Relaxed structures: KBa2TlI6

In KBa2TlI6, every K atom was replaced by Na, Rb, Ag or Cs. Each began in the structure of KBa2TlI6, and the atoms and the lattice relaxed within its symmetry.

KBa2TlI6 (R3), relaxed in r2SCAN+D4:
{"group": "R3", "cell": {"a": 8.867, "c": 22.924}, "sites": [["Ba", "3a", 0, 0, 0.2048], ["Ba", "3a", 0, 0, 0.7037], ["I", "9b", 0.0393, 0.6768, 0.2724], ["I", "9b", 0.0456, 0.3628, 0.7725], ["K", "3a", 0, 0, 0], ["Tl", "3a", 0, 0, 0.499]]}

NaBa2TlI6 (R3), relaxed in PBEsol:
{"group": "R3", "cell": {"a": 8.519, "c": 22.302}, "sites": [["Ba", "3a", 0, 0, 0.2079], ["Ba", "3a", 0, 0, 0.7034], ["I", "9b", 0.0032, 0.2927, 0.1018], ["I", "9b", 0.0115, 0.6425, 0.2713], ["Na", "3a", 0, 0, 0.0078], ["Tl", "3a", 0, 0, 0.5039]]}

NaBa2TlI6 (R3), relaxed in r2SCAN+D4:
{"group": "R3", "cell": {"a": 8.566, "c": 22.809}, "sites": [["Ba", "3a", 0, 0, 0.2991], ["Ba", "3a", 0, 0, 0.7932], ["I", "9b", 0.0302, 0.6935, 0.0615], ["I", "9b", 0.0407, 0.3711, 0.5652], ["Na", "3a", 0, 0, 0.9902], ["Tl", "3a", 0, 0, 0.4952]]}

RbBa2TlI6 (R3), relaxed in PBEsol:
{"group": "R3", "cell": {"a": 8.854, "c": 22.565}, "sites": [["Ba", "3a", 0, 0, 0.2925], ["Ba", "3a", 0, 0, 0.797], ["I", "9b", 0.013, 0.3045, 0.893], ["I", "9b", 0.0298, 0.7298, 0.3946], ["Rb", "3a", 0, 0, 0.0072], ["Tl", "3a", 0, 0, 0.4982]]}

RbBa2TlI6 (R3), relaxed in r2SCAN+D4:
{"group": "R3", "cell": {"a": 8.987, "c": 22.878}, "sites": [["Ba", "3a", 0, 0, 0.2942], ["Ba", "3a", 0, 0, 0.7969], ["I", "9b", 0.0194, 0.3076, 0.8927], ["I", "9b", 0.0283, 0.6372, 0.0603], ["Rb", "3a", 0, 0, 0.0066], ["Tl", "3a", 0, 0, 0.5007]]}

AgBa2TlI6 (R3), relaxed in PBEsol:
{"group": "R3", "cell": {"a": 8.313, "c": 22.05}, "sites": [["Ag", "3a", 0, 0, 0.9859], ["Ba", "3a", 0, 0, 0.2981], ["Ba", "3a", 0, 0, 0.7919], ["I", "9b", 0.0165, 0.6344, 0.7276], ["I", "9b", 0.0547, 0.3661, 0.5694], ["Tl", "3a", 0, 0, 0.4908]]}

AgBa2TlI6 (R3), relaxed in r2SCAN+D4:
{"group": "R3", "cell": {"a": 8.414, "c": 22.558}, "sites": [["Ag", "3a", 0, 0, 0.0139], ["Ba", "3a", 0, 0, 0.2068], ["Ba", "3a", 0, 0, 0.7003], ["I", "9b", 0.0176, 0.3018, 0.0981], ["I", "9b", 0.0436, 0.6944, 0.6061], ["Tl", "3a", 0, 0, 0.5088]]}

CsBa2TlI6 (R3), relaxed in PBEsol:
{"group": "R3", "cell": {"a": 8.941, "c": 22.707}, "sites": [["Ba", "3a", 0, 0, 0.2003], ["Ba", "3a", 0, 0, 0.7088], ["Cs", "3a", 0, 0, 0.9851], ["I", "9b", 0.0407, 0.3576, 0.7749], ["I", "9b", 0.083, 0.7202, 0.2734], ["Tl", "3a", 0, 0, 0.5031]]}

CsBa2TlI6 (R3), relaxed in r2SCAN+D4:
{"group": "R3", "cell": {"a": 9.103, "c": 22.859}, "sites": [["Ba", "3a", 0, 0, 0.2006], ["Ba", "3a", 0, 0, 0.708], ["Cs", "3a", 0, 0, 0.9832], ["I", "9b", 0.0441, 0.3548, 0.7755], ["I", "9b", 0.0805, 0.7216, 0.2744], ["Tl", "3a", 0, 0, 0.5007]]}

AgBa2TlI6 (R3), held on the lattice of KBa2TlI6, relaxed in r2SCAN:
{"group": "R3", "cell": {"a": 8.87, "c": 23.146}, "sites": [["Ag", "3a", 0, 0, 0.9623], ["Ba", "3a", 0, 0, 0.3046], ["Ba", "3a", 0, 0, 0.7946], ["I", "9b", 0.0046, 0.2912, 0.9025], ["I", "9b", 0.0307, 0.6812, 0.0643], ["Tl", "3a", 0, 0, 0.4956]]}

AgBa2TlI6 (R3), held on the lattice of KBa2TlI6, relaxed in PBEsol:
{"group": "R3", "cell": {"a": 8.762, "c": 22.467}, "sites": [["Ag", "3a", 0, 0, 0.0438], ["Ba", "3a", 0, 0, 0.2058], ["Ba", "3a", 0, 0, 0.6957], ["I", "9b", 0.0131, 0.7007, 0.6008], ["I", "9b", 0.0431, 0.3757, 0.7634], ["Tl", "3a", 0, 0, 0.5043]]}

AgBa2TlI6 (R3), held on the lattice of KBa2TlI6, relaxed in r2SCAN+D4:
{"group": "R3", "cell": {"a": 8.869, "c": 22.923}, "sites": [["Ag", "3a", 0, 0, 0.9705], ["Ba", "3a", 0, 0, 0.3028], ["Ba", "3a", 0, 0, 0.7935], ["I", "9b", 0.0023, 0.2874, 0.9024], ["I", "9b", 0.0294, 0.6884, 0.0623], ["Tl", "3a", 0, 0, 0.4966]]}
